Relaxed structures: ScIn3

In ScIn3, every In atom was replaced by Mg, Ga or Pt. Each began in the structure of ScIn3, and the atoms and the lattice relaxed within its symmetry.

ScIn3 (Pm-3m), relaxed in PBE (GPAW):
{"group": "Pm-3m", "cell": {"a": 4.523}, "sites": [["In", "3c", 0, 0.5, 0.5], ["Sc", "1a", 0, 0, 0]]}

ScIn3 (Pm-3m), relaxed in AM05 (VASP):
{"group": "Pm-3m", "cell": {"a": 4.458}, "sites": [["In", "3c", 0, 0.5, 0.5], ["Sc", "1a", 0, 0, 0]]}

ScMg3 (Pm-3m), relaxed in AM05 (VASP):
{"group": "Pm-3m", "cell": {"a": 4.488}, "sites": [["Mg", "3c", 0, 0.5, 0.5], ["Sc", "1a", 0, 0, 0]]}

ScGa3 (Pm-3m), relaxed in AM05 (VASP):
{"group": "Pm-3m", "cell": {"a": 4.048}, "sites": [["Ga", "3c", 0, 0.5, 0.5], ["Sc", "1a", 0, 0, 0]]}

ScPt3 (Pm-3m), relaxed in PBE (GPAW):
{"group": "Pm-3m", "cell": {"a": 4.005}, "sites": [["Pt", "3c", 0, 0.5, 0.5], ["Sc", "1a", 0, 0, 0]]}

ScPt3 (Pm-3m), relaxed in AM05 (VASP):
{"group": "Pm-3m", "cell": {"a": 3.946}, "sites": [["Pt", "3c", 0, 0.5, 0.5], ["Sc", "1a", 0, 0, 0]]}

ScMg3 (Pm-3m), held on the lattice of ScIn3, relaxed in PBE (GPAW):
{"group": "Pm-3m", "cell": {"a": 4.523}, "sites": [["Mg", "3c", 0, 0.5, 0.5], ["Sc", "1a", 0, 0, 0]]}

ScMg3 (Pm-3m), held on the lattice of ScIn3, relaxed in AM05 (VASP):
{"group": "Pm-3m", "cell": {"a": 4.458}, "sites": [["Mg", "3c", 0, 0.5, 0.5], ["Sc", "1a", 0, 0, 0]]}
